Relaxed structures: Bi2Sb2SeSTe4

Sheets with different numbers of (100) layers were taken from layered Bi2Sb2SeSTe4, stacked as in the bulk. Indices refer to the conventional cell of the ordered crystal (Cm). On the hexagonal axes of the simpler crystal in which S and Se aren't told apart, (100) is of the type {0001}. Each sheet stands free in vacuum, and its atoms and in-plane lattice relaxed.

Bi2Sb2SeSTe4 (Cm), relaxed in PBE+D3(BJ) (VASP):
{"group": "Cm", "cell": {"a": 19.594, "b": 4.231, "c": 7.33, "beta": 97.17}, "sites": [["Bi", "2a", 0.1077, 0, 0.7069], ["Bi", "2a", 0.1083, 0.5, 0.1978], ["S", "2a", 0.1789, 0.5, 0.8936], ["Sb", "2a", 0.3965, 0.5, 0.2991], ["Sb", "2a", 0.3984, 0, 0.7987], ["Se", "2a", 0.187, 0, 0.3957], ["Te", "2a", 0.0016, 0, 0.0018], ["Te", "2a", 0.0031, 0.5, 0.5003], ["Te", "2a", 0.3091, 0, 0.1004], ["Te", "2a", 0.3095, 0.5, 0.6056]]}

A sheet of Bi2Sb2SeSTe4 (Cm), 1 layer, relaxed in PBE+D3(BJ) (VASP):
10
Lattice="7.2785 0 0 0 4.2005 0 0 0 20.3473" pbc="T T F"
Te 4.856 0 6.48
Te 1.218 2.1 6.486
Sb 2.435 0 8.223
Sb 6.068 2.1 8.227
Te 0.006 0 10.206
Te 3.64 2.1 10.232
Bi 4.866 0 12.346
Bi 1.18 2.1 12.359
S 6.066 2.1 13.685
Se 2.42 0 13.872

A sheet of Bi2Sb2SeSTe4 (Cm), 2 layers, relaxed in PBE+D3(BJ) (VASP):
20
Lattice="7.2986 0 0 0 4.211 0 0 0 30.0683" pbc="T T F"
Te 4.863 0 6.429
Te 1.221 2.105 6.438
Sb 2.434 0 8.168
Sb 6.077 2.105 8.164
Te 0.005 0 10.143
Te 3.653 2.105 10.18
Bi 4.884 0 12.271
Bi 1.179 2.105 12.27
S 6.086 2.105 13.627
Se 2.428 0 13.801
Te 7.276 0 16.267
Te 3.671 2.105 16.279
Sb 4.866 0 18.042
Sb 1.222 2.105 17.982
Te 2.422 0 20.01
Te 6.095 2.105 19.995
Bi 3.665 2.105 22.115
Bi 7.267 0 22.153
S 4.862 0 23.456
Se 1.214 2.105 23.652

A sheet of Bi2Sb2SeSTe4 (Cm), 3 layers, relaxed in PBE+D3(BJ) (VASP):
30
Lattice="7.3082 0 0 0 4.2175 0 0 0 39.7892" pbc="T T F"
Te 4.87 0 6.414
Te 1.223 2.109 6.423
Sb 2.437 0 8.147
Sb 6.084 2.109 8.143
Te 0.004 0 10.121
Te 3.658 2.109 10.158
Bi 4.89 0 12.24
Bi 1.179 2.109 12.239
S 6.094 2.109 13.597
Se 2.43 0 13.768
Te 7.285 0 16.213
Te 3.672 2.109 16.222
Sb 1.217 2.109 17.923
Sb 4.865 0 17.975
Te 6.101 2.109 19.933
Te 2.428 0 19.961
Bi 3.675 2.109 22.039
Bi 7.27 0 22.062
S 4.871 0 23.404
Se 1.215 2.109 23.58
Te 2.457 0 26.031
Te 6.066 2.109 26.018
Sb 0.005 0 27.73
Sb 3.654 2.109 27.79
Te 4.882 0 29.743
Te 1.205 2.109 29.757
Bi 2.45 0 31.859
Bi 6.057 2.109 31.898
S 3.649 2.109 33.196
Se 7.303 0 33.393
